Relaxed structures: MgVO2

In MgVO2, every O atom was replaced by S or Se. Each began in the structure of MgVO2, and the atoms and the lattice relaxed within its symmetry.

MgVO2 (C2/m), spin-polarized, relaxed in MS-PBEl (VASP):
{"group": "C2/m", "cell": {"a": 5.111, "b": 3.043, "c": 5.345, "beta": 109.22}, "sites": [["Mg", "2a", 0, 0, 0], ["O", "4i", 0.2478, 0.5, 0.2367], ["V", "2d", 0, 0.5, 0.5]]}

MgVS2 (C2/m), spin-polarized, relaxed in r2SCAN (VASP):
{"group": "C2/m", "cell": {"a": 6.199, "b": 3.649, "c": 6.321, "beta": 109.43}, "sites": [["Mg", "2a", 0, 0, 0], ["S", "4i", 0.247, 0, 0.7454], ["V", "2d", 0, 0.5, 0.5]]}

MgVS2 (C2/m), spin-polarized, relaxed in LDA (CP2K):
{"group": "C2/m", "cell": {"a": 5.935, "b": 3.577, "c": 6.295, "beta": 109.39}, "sites": [["Mg", "2a", 0, 0, 0], ["S", "4i", 0.2425, 0, 0.7345], ["V", "2d", 0, 0.5, 0.5]]}

MgVSe2 (C2/m), spin-polarized, relaxed in LDA (CP2K):
{"group": "C2/m", "cell": {"a": 6.306, "b": 3.761, "c": 6.633, "beta": 109.28}, "sites": [["Mg", "2a", 0, 0, 0], ["Se", "4i", 0.2429, 0, 0.7357], ["V", "2d", 0, 0.5, 0.5]]}
